V2WMoSi8 (Cmm2)

This crystal was built from Ta2WMoSi8 (Cmm2; itself made from WSi2 by substitution) by replacing Ta by V.

r2SCAN: meta-GGA DFT (VASP), gave the structure
PBEsol: plane-wave DFT (VASP), relaxed for itself
PET-OMAD-S: machine-learned potential, relaxed for itself

Computing times, on virtual CPUs of a shared Intel Xeon server
Method | k-points | One run
r2SCAN (VASP) | 8×8×4 | not given
r2SCAN (GPAW) | 8×8×4 | 3.2 min on 8 CPUs
PBEsol (VASP) | 8×8×4 | not given
PET-OMAD-S | n/a | under 1 s on 1 CPU
One run is the wall time to compute the 12-atom cell from scratch, at fixed geometry with those k-points, plus any analysis of its bands, orbitals and charges, which differs between methods.

The density of states is a broadened average over interpolated bands, and can be 20% or more from the value at the Fermi level itself.

{"space_group": "Cmm2 (No. 35)", "abc_angstrom": [4.486, 7.78, 8.953], "angles": [90, 90, 90], "sites": [["Si", "4e", 0, 0.3348, 0.9955], ["Si", "4e", 0, 0.1647, 0.7468], ["Si", "4e", 0, 0.3352, 0.5039], ["Si", "4e", 0, 0.1654, 0.2538], ["Mo", "2a", 0, 0, 0.9997], ["V", "2b", 0, 0.5, 0.7483], ["V", "2a", 0, 0, 0.5015], ["W", "2b", 0, 0.5, 0.2506]]}

At 0 K, PET-OMAD-S finds no imaginary vibration in a supercell of 48 atoms.

Property | r2SCAN | PBEsol | PET-OMAD-S
Formation energy (eV/atom) | −0.388 | −0.530 | −0.536
Volume per atom (Å³) | 13.02 | 12.96 | 12.94
Bulk modulus (GPa) | n/a | n/a | 192
Density of states within 0.4 eV of E_F (states/eV per atom) | 0.30 | 0.32 | n/a

It has no band gap in r2SCAN, and the states at the Fermi level are mainly V d.